Relaxed structures: PtCoGe

One point defect at a time was put into PtCoGe: Co vacancy (14-fold site); Co vacancy (4-fold site); Ge-on-Pt antisite (14-fold site). The perfect cell has 36 atoms. Its lattice was held, and the atoms relaxed.

PtCoGe (P3m1), spin-polarized, relaxed in r2SCAN (doubtful):
{"group": "P3m1", "cell": {"a": 3.997, "c": 6.197}, "sites": [["Co", "1b", "1/3", "2/3", 0.5068], ["Co", "1c", "2/3", "1/3", 0.7128], ["Ge", "1a", 0, 0, 0.7811], ["Ge", "1c", "2/3", "1/3", 0.3412], ["Pt", "1a", 0, 0, 0.2099], ["Pt", "1b", "1/3", "2/3", 0.9481]]}

A neutral Co vacancy (14-fold site) in PtCoGe (P3m1), 36-atom cell, spin-polarized, relaxed in PBEsol (doubtful):
{"group": "P31m", "cell": {"a": 6.996, "c": 11.406}, "sites": [["Co", "1a", 0, 0, 0.7514], ["Co", "2b", "1/3", "2/3", 0.2486], ["Co", "2b", "1/3", "2/3", 0.7458], ["Co", "3c", 0, 0.3355, 0.8675], ["Co", "3c", 0, 0.3476, 0.3684], ["Ge", "3c", 0, 0.3171, 0.1698], ["Ge", "3c", 0, 0.3362, 0.6677], ["Ge", "3c", 0, 0.6703, 0.8756], ["Ge", "3c", 0, 0.6778, 0.3705], ["Pt", "1a", 0, 0, 0.4734], ["Pt", "1a", 0, 0, 0.9865], ["Pt", "2b", "1/3", "2/3", 0.4798], ["Pt", "2b", "1/3", "2/3", 0.9801], ["Pt", "3c", 0, 0.6535, 0.1139], ["Pt", "3c", 0, 0.6711, 0.6106]]}

A neutral Co vacancy (14-fold site) in PtCoGe (P3m1), 36-atom cell, spin-polarized, relaxed in r2SCAN (doubtful):
{"group": "P31m", "cell": {"a": 6.923, "c": 12.393}, "sites": [["Co", "1a", 0, 0, 0.7578], ["Co", "2b", "1/3", "2/3", 0.2556], ["Co", "2b", "1/3", "2/3", 0.7534], ["Co", "3c", 0, 0.332, 0.857], ["Co", "3c", 0, 0.3472, 0.3538], ["Ge", "3c", 0, 0.3156, 0.1691], ["Ge", "3c", 0, 0.3356, 0.6707], ["Ge", "3c", 0, 0.6679, 0.8914], ["Ge", "3c", 0, 0.6747, 0.3909], ["Pt", "1a", 0, 0, 0.4704], ["Pt", "1a", 0, 0, 0.9808], ["Pt", "2b", "1/3", "2/3", 0.4751], ["Pt", "2b", "1/3", "2/3", 0.9733], ["Pt", "3c", 0, 0.6525, 0.105], ["Pt", "3c", 0, 0.6696, 0.605]]}

A neutral Co vacancy (4-fold site) in PtCoGe (P3m1), 36-atom cell, spin-polarized, relaxed in PBEsol:
{"group": "P31m", "cell": {"a": 6.996, "c": 11.406}, "sites": [["Co", "1a", 0, 0, 0.8687], ["Co", "2b", "1/3", "2/3", 0.3625], ["Co", "2b", "1/3", "2/3", 0.8674], ["Co", "3c", 0, 0.6646, 0.7469], ["Co", "3c", 0, 0.6702, 0.247], ["Ge", "1a", 0, 0, 0.1969], ["Ge", "1a", 0, 0, 0.6688], ["Ge", "2b", "1/3", "2/3", 0.1618], ["Ge", "2b", "1/3", "2/3", 0.6684], ["Ge", "3c", 0, 0.3264, 0.3747], ["Ge", "3c", 0, 0.3319, 0.8758], ["Pt", "3c", 0, 0.3249, 0.1145], ["Pt", "3c", 0, 0.3331, 0.6104], ["Pt", "3c", 0, 0.6622, 0.9819], ["Pt", "3c", 0, 0.6739, 0.4749]]}

A neutral Co vacancy (4-fold site) in PtCoGe (P3m1), 36-atom cell, spin-polarized, relaxed in r2SCAN (doubtful):
{"group": "P31m", "cell": {"a": 6.923, "c": 12.393}, "sites": [["Co", "1a", 0, 0, 0.8599], ["Co", "2b", "1/3", "2/3", 0.3542], ["Co", "2b", "1/3", "2/3", 0.8545], ["Co", "3c", 0, 0.6595, 0.2457], ["Co", "3c", 0, 0.6624, 0.7543], ["Ge", "1a", 0, 0, 0.1933], ["Ge", "1a", 0, 0, 0.6752], ["Ge", "2b", "1/3", "2/3", 0.168], ["Ge", "2b", "1/3", "2/3", 0.6679], ["Ge", "3c", 0, 0.3287, 0.8936], ["Ge", "3c", 0, 0.3429, 0.3906], ["Pt", "3c", 0, 0.3242, 0.108], ["Pt", "3c", 0, 0.3305, 0.6029], ["Pt", "3c", 0, 0.6599, 0.976], ["Pt", "3c", 0, 0.6835, 0.4671]]}

A neutral Ge-on-Pt antisite (14-fold site) in PtCoGe (P3m1), 36-atom cell, spin-polarized, relaxed in PBEsol (doubtful):
{"group": "P31m", "cell": {"a": 6.996, "c": 11.406}, "sites": [["Co", "1a", 0, 0, 0.2581], ["Co", "1a", 0, 0, 0.7436], ["Co", "2b", "1/3", "2/3", 0.241], ["Co", "2b", "1/3", "2/3", 0.754], ["Co", "3c", 0, 0.3088, 0.8725], ["Co", "3c", 0, 0.3362, 0.3678], ["Ge", "1a", 0, 0, 0.9726], ["Ge", "3c", 0, 0.3248, 0.6699], ["Ge", "3c", 0, 0.3492, 0.1701], ["Ge", "3c", 0, 0.6407, 0.8632], ["Ge", "3c", 0, 0.6714, 0.3765], ["Pt", "1a", 0, 0, 0.4878], ["Pt", "2b", "1/3", "2/3", 0.4783], ["Pt", "2b", "1/3", "2/3", 0.9856], ["Pt", "3c", 0, 0.657, 0.6143], ["Pt", "3c", 0, 0.6891, 0.1057]]}

A neutral Ge-on-Pt antisite (14-fold site) in PtCoGe (P3m1), 36-atom cell, spin-polarized, relaxed in r2SCAN (doubtful):
{"group": "P31m", "cell": {"a": 6.923, "c": 12.393}, "sites": [["Co", "1a", 0, 0, 0.2565], ["Co", "1a", 0, 0, 0.7467], ["Co", "2b", "1/3", "2/3", 0.2545], ["Co", "2b", "1/3", "2/3", 0.7509], ["Co", "3c", 0, 0.3114, 0.8692], ["Co", "3c", 0, 0.3344, 0.3568], ["Ge", "1a", 0, 0, 0.9739], ["Ge", "3c", 0, 0.3293, 0.679], ["Ge", "3c", 0, 0.3381, 0.1712], ["Ge", "3c", 0, 0.6455, 0.871], ["Ge", "3c", 0, 0.6678, 0.3939], ["Pt", "1a", 0, 0, 0.4765], ["Pt", "2b", "1/3", "2/3", 0.4749], ["Pt", "2b", "1/3", "2/3", 0.9737], ["Pt", "3c", 0, 0.6631, 0.6073], ["Pt", "3c", 0, 0.6743, 0.0978]]}
